Relaxed structures: Mg2Zn2SiGeS8

One point defect at a time was put into Mg2Zn2SiGeS8: S vacancy (next to 1 Mg, 1 Si and 2 Zn); Zn vacancy. The perfect cell has 28 atoms. Its lattice was held, and the atoms relaxed.

A neutral S vacancy (next to 1 Mg, 1 Si and 2 Zn) in Mg2Zn2SiGeS8 (C2/m), 28-atom cell, relaxed in r2SCAN:
27
Lattice="0 7.2501 0 3.61 -3.625 -5.1305 -10.8439 -3.625 -5.141" pbc="T T T"
S -6.997 -3.446 -7.803
S -6.997 -0.179 -7.803
S -3.659 -3.43 -7.687
Ge -8.917 -1.813 -7.716
Si -5.368 -1.813 -7.706
Ge -1.784 -1.813 -7.674
S -3.659 -0.195 -7.687
Mg -7.008 1.813 -6.391
Mg 0.017 1.813 -6.111
S -5.378 -1.813 -5.393
S -9.365 -1.813 -5.267
S 2.175 1.813 -5.264
Zn -3.684 -3.555 -5.211
S -2.02 -1.813 -5.244
Zn -3.684 -0.07 -5.211
Zn -10.584 0.157 -5.221
Zn -10.584 3.468 -5.221
S -2.037 1.813 -5.058
S -8.932 1.813 -4.953
S -5.17 1.813 -4.913
Mg -7.347 -1.813 -4.004
Mg -1.36 -1.813 -2.938
Si -1.74 1.813 -2.931
S -0.194 0.258 -2.607
S -0.194 3.367 -2.607
S -3.407 0.226 -2.457
S -3.407 3.399 -2.457

A neutral S vacancy (next to 1 Mg, 1 Si and 2 Zn) in Mg2Zn2SiGeS8 (C2/m), 28-atom cell, relaxed in PBEsol:
27
Lattice="0 7.2031 0 3.5878 -3.6016 -5.1163 -10.7851 -3.6016 -5.1322" pbc="T T T"
S -6.99 -3.421 -7.802
S -6.99 -0.18 -7.802
S -3.665 -3.416 -7.666
Ge -8.876 -1.801 -7.703
Si -5.343 -1.801 -7.69
S -3.665 -0.186 -7.666
Mg -6.966 1.801 -6.383
Mg 0.019 1.801 -6.092
S -5.357 -1.801 -5.39
S -9.327 -1.801 -5.26
Zn -3.657 -3.526 -5.2
S -2.01 -1.801 -5.241
Zn -3.657 -0.075 -5.2
Zn -10.527 0.162 -5.227
S 2.15 1.801 -5.162
Zn -10.527 3.44 -5.227
S -2.023 1.801 -5.033
S -8.885 1.801 -4.935
S -5.117 1.801 -4.936
Mg -7.317 -1.801 -3.996
Mg -1.397 -1.801 -2.948
Si -1.726 1.801 -2.903
S -0.159 0.245 -2.571
Ge -5.373 1.801 -2.561
S -0.159 3.357 -2.571
S -3.351 0.201 -2.47
S -3.351 3.401 -2.47
